Computed properties of RbNa2BiBr6 (R3)

This crystal was built from KNa2BiBr6 (R3) by replacing K by Rb.

Our DFT code relaxed the cell in r2SCAN, with our DFT code's soft PAW datasets, plane waves to 500 eV, Gaussian smearing of 0.02 eV. That geometry also served for the hybrid HSE06 (VASP). A copy was also relaxed with PBEsol (our DFT code) and the machine-learned potential PET-MAD-S 1.6.

Computing times, on virtual CPUs of a shared AMD EPYC server
Method | k-points | One run
r2SCAN (our DFT code) | 4×4×4 | 66 s on 1 CPU
PBEsol (our DFT code) | 4×4×4 | 41 s on 1 CPU
r2SCAN+D3(BJ)-ATM (our DFT code) | 4×4×4 | 62 s on 2 CPUs
TASK (VASP) | 4×4×4 | not given
HSE06 (VASP) | 2×2×2 | not given
DD-PBE0 (VASP) | 2×2×2 | not given
PET-MAD-S 1.6 | n/a | under 1 s on 1 CPU
One run is the wall time to compute the 10-atom cell from scratch, at fixed geometry with those k-points, plus any analysis of its bands, orbitals and charges, which differs between methods. One run of DD-PBE0 (VASP) leaves out the run for its permittivity.

Spin-orbit coupling is left out of the properties listed below, though the crystal holds Bi. The formation energy's elemental references include the Br2 molecule.

{"space_group": "R3 (No. 146, hexagonal axes)", "abc_angstrom": [7.625, 7.625, 20.708], "angles": [90, 90, 120], "sites": [["Na", "3a", 0, 0, 0.1932], ["Na", "3a", 0, 0, 0.7125], ["Rb", "3a", 0, 0, 0.9936], ["Br", "9b", 0.0052, 0.3323, 0.1141], ["Br", "9b", 0.2614, 0.351, 0.2743], ["Bi", "3a", 0, 0, 0.5191]]}

Rb has 6 Br at 3.34 to 3.54 Å; Na has 6 Br at 2.94 to 3.08 Å; Bi has 6 Br at 2.85 to 2.93 Å.

Property | r2SCAN | HSE06 | PBEsol | PET-MAD-S 1.6
Band gap (eV) | 3.99 | 4.49 | 3.57 | n/a
Formation energy (eV/atom) | −1.567 | n/a | −1.402 | −1.574
Volume per atom (Å³) | 34.76 | n/a | 34.13 | 34.61
Mean static permittivity | 7.6 | n/a | 7.9 | n/a
Bulk modulus (GPa) | n/a | n/a | 14 | 15
Harmonic-mean electron mass (m_e) | 1.299 | n/a | 1.173 | n/a

In r2SCAN the gap is indirect; the valence edge is mainly Br p; the conduction edge is mainly Bi p and Br p.

At 0 K, r2SCAN finds no imaginary vibration at the zone centre.